Relaxed structures: PtPdSi2

The amount of Zn in PtPdSi2 was varied, by putting it in place of one Pt atom in cells of 32 and 16 atoms. In each cell the atoms and the lattice relaxed.

Zn substituting for Pt in PtPdSi2 (Pmn21), 12.5% Zn, relaxed in PBEsol (VASP):
32
Lattice="0 5.538 5.9895 0 -5.5534 6.0037 7.0902 -5.5457 0.0071" pbc="T T T"
Si 3.57 -3.171 0.499
Pt 1.791 -1.423 1.123
Pd 5.391 -4.18 1.87
Si 0 -0.499 2.466
Si 1.767 -2.401 3.49
Si 5.239 -2.329 3.464
Zn 0 1.447 4.019
Pt 3.617 -4.151 4.159
Pd 0 -1.311 4.822
Pd 0 4.089 4.812
Pd 3.583 -6.916 4.871
Pd 3.507 -1.371 4.864
Si 1.804 -5.149 5.515
Si 5.286 0.397 5.508
Si 5.355 -5.109 5.578
Si 1.735 0.437 5.57
Si 0 2.303 6.445
Si 3.52 -3.179 6.495
Si 0 -3.138 6.461
Pt 1.76 -1.405 7.146
Pt 5.299 -1.43 7.119
Pt 5.33 -6.95 7.153
Pd 1.699 -4.187 7.866
Pd 5.298 -4.198 7.907
Pd 1.792 1.348 7.9
Si 3.522 -5.955 8.518
Si 0 -0.429 8.547
Si 3.569 -0.41 8.511
Si 5.324 -2.408 9.486
Si 1.851 -2.337 9.46
Pt 3.473 -4.159 10.156
Pt 0 1.378 10.179

Zn substituting for Pt in PtPdSi2 (Pmn21), 25% Zn, relaxed in PBEsol (VASP):
16
Lattice="-3.56 5.5202 -0.0131 -3.56 -5.5202 0.0131 3.56 -0.0142 6.0066" pbc="T T T"
Si -3.56 2.261 0.427
Si -3.56 -3.128 0.514
Pt -5.326 -1.415 1.126
Pt -1.794 -1.415 1.126
Pd -1.787 -4.172 1.931
Pd -1.773 1.348 1.918
Si 0 -0.438 2.455
Si -3.56 -0.434 2.55
Si -1.685 -2.324 3.477
Si -1.875 3.197 3.464
Zn 0 1.435 4.038
Pt -3.56 1.369 4.208
Pd 0 4.028 4.809
Pd 0 -1.268 4.855
Si -1.779 0.422 5.577
Si 1.779 0.422 5.577
